Computed properties of Ru4NiAl3Ge2 (C2/m)

This crystal was derived from Ru4NiSi5 (C2/m; itself made from RuSi by substitution) by replacing Si by Ge, then replacing 60% of the Ge by Al in an ordered pattern.

Method
Structure relaxed by r2SCAN in our DFT code. Also run on that structure: the hybrid HSE12 (our DFT code). Relaxed separately: the hybrid HSE06 (our DFT code) and the machine-learned potential PET-OMat-S.

Computing times, on virtual CPUs of a shared AMD EPYC server
Method | k-points | One run
r2SCAN (our DFT code) | 8×8×6 | 90 s on 1 CPU
r2SCAN (VASP) | 8×8×6 | not given
r2SCAN+rVV10 (our DFT code) | 8×8×6 | 60 s on 1 CPU
HSE12 (our DFT code) | 8×8×6 | 64 s on 8 CPUs
HSE06 (our DFT code) | 8×8×6 | 61 s on 8 CPUs
PET-OMat-S | n/a | under 1 s on 1 CPU
One run is the wall time to compute the 10-atom cell from scratch, at fixed geometry with those k-points, plus any analysis of its bands, orbitals and charges, which differs between methods.

The properties listed below are for a state with no moment on Ni. HSE06 tends to make a metal's bands too wide and its moments too large, so a GGA is often nearer to measurement. HSE12 tends to make a metal's bands too wide and its moments too large, so a GGA is often nearer to measurement. HSE12 is a refit of the screened hybrid HSE06, with more exact exchange. The density of states is a broadened average over interpolated bands, and can be 20% or more from the value at the Fermi level itself.

Structure
{"space_group": "C2/m (No. 12)", "abc_angstrom": [12.601, 4.211, 5.113], "angles": [90, 106.1, 90], "sites": [["Al", "4i", 0.2996, 0, 0.687], ["Al", "2d", 0, 0.5, 0.5], ["Ge", "4i", 0.1048, 0, 0.8941], ["Ni", "2b", 0, 0.5, 0], ["Ru", "4i", 0.0935, 0, 0.3774], ["Ru", "4i", 0.3024, 0, 0.1952]]}

Properties
Method | Formation energy (eV/atom) | Volume per atom (Å³) | Bulk modulus (GPa) | Density of states within 0.4 eV of E_F (states/eV per atom)
r2SCAN | −0.572 | 13.03 | n/a | 0.20
HSE06 | −0.734 | 12.89 | n/a | 0.13
PET-OMat-S | −0.524 | 13.38 | 194 | n/a
HSE12 | n/a | n/a | n/a | 0.12

It has no band gap in r2SCAN. It has none in HSE12 or HSE06 either.

Stability
At 0 K, PBEsol in our DFT code finds no imaginary vibration at the zone centre. Its r2SCAN energy of mixing from Ru4NiGe5 and Ru4NiAl5 in the C2/m structure is −76 meV/atom.